Relaxed structures: Si3C

In Si3C, every Si atom was replaced by Ge or Sn. Each began in the structure of Si3C, and the atoms and the lattice relaxed within its symmetry.

Ge3C (Pmn21), relaxed in PBE (CP2K):
{"group": "Pmn2_1", "cell": {"a": 3.628, "b": 6.119, "c": 6.38}, "sites": [["C", "2a", 0, 0.2977, 0.6641], ["Ge", "2a", 0, 0.2049, 0.3602], ["Ge", "2a", 0, 0.6325, 0.6655], ["Ge", "2a", 0, 0.7994, 0.3101]]}

Sn3C (Pmn21), relaxed in PBEsol (GPAW):
{"group": "Pmn2_1", "cell": {"a": 3.595, "b": 7.3, "c": 7.258}, "sites": [["C", "2a", 0, 0.2836, 0.6604], ["Sn", "2a", 0, 0.1892, 0.3752], ["Sn", "2a", 0, 0.5865, 0.6506], ["Sn", "2a", 0, 0.7969, 0.3138]]}

Sn3C (Pmn21), relaxed in PBE (CP2K):
{"group": "Pmn2_1", "cell": {"a": 3.701, "b": 7.444, "c": 7.525}, "sites": [["C", "2a", 0, 0.2876, 0.6604], ["Sn", "2a", 0, 0.1914, 0.379], ["Sn", "2a", 0, 0.5922, 0.6502], ["Sn", "2a", 0, 0.7944, 0.3103]]}

Ge3C (Pmn21), held on the lattice of Si3C, relaxed in PBEsol (GPAW):
{"group": "Pmn2_1", "cell": {"a": 3.363, "b": 5.778, "c": 6.051}, "sites": [["C", "2a", 0, 0.2945, 0.6665], ["Ge", "2a", 0, 0.1983, 0.362], ["Ge", "2a", 0, 0.6308, 0.6611], ["Ge", "2a", 0, 0.7991, 0.3103]]}

Ge3C (Pmn21), held on the lattice of Si3C, relaxed in PBE (CP2K):
{"group": "Pmn2_1", "cell": {"a": 3.401, "b": 5.782, "c": 6.058}, "sites": [["C", "2a", 0, 0.2949, 0.6665], ["Ge", "2a", 0, 0.1995, 0.3608], ["Ge", "2a", 0, 0.6328, 0.6624], ["Ge", "2a", 0, 0.7996, 0.3103]]}
